Computed properties of Ir2Cu4Al (C2/m)

Ir2Cu4Al was modelled from Co2Cu4Al (C2/m; itself made from Cu by substitution) by replacing Co by Ir.

How was it computed?
VASP relaxed the cell in PBEsol, with PBE PAW potentials (Al, Cu, Ir), a 500 eV cutoff, Gaussian smearing of 0.1 eV.

Computing times, on virtual CPUs of a shared Intel Xeon server
Method | k-points | One run
PBEsol (VASP) | 14×14×7 | 2.3 min on 8 CPUs
r2SCAN (VASP) | 14×14×7 | 5.8 min on 8 CPUs
One run is the wall time to compute the 7-atom cell from scratch, at fixed geometry with those k-points, plus any analysis of its bands, orbitals and charges, which differs between methods.

The density of states is a broadened average over interpolated bands, and can be 20% or more from the value at the Fermi level itself.

Where are the atoms?
The crystal is monoclinic (C2/m). Its primitive cell in JSON:
{"lattice_angstrom": [[-2.7282, 0.0, 0.0], [1.3641, 5.4163, 0.049], [0.0, -2.2285, -6.0127]], "species": ["Al", "Ir", "Ir", "Cu", "Cu", "Cu", "Cu"], "fractional": [[0.5, 0.0, 0.5], [0.2067, 0.4134, 0.6343], [0.7933, 0.5866, 0.3657], [0.9327, 0.8654, 0.7997], [0.0673, 0.1346, 0.2003], [0.3565, 0.713, 0.0634], [0.6435, 0.287, 0.9366]]}

What does the calculation predict?
Formation energy (eV/atom): PBEsol gives −0.157
Volume per atom (Å³): PBEsol gives 12.65
Density of states at E_F (states/eV per atom): PBEsol gives 0.37

It has no band gap in PBEsol, and the states at the Fermi level are mainly Ir d and Cu d. The machine-learned potential SevenNet-l3i5 has no result, as it relaxes the parent to another structure.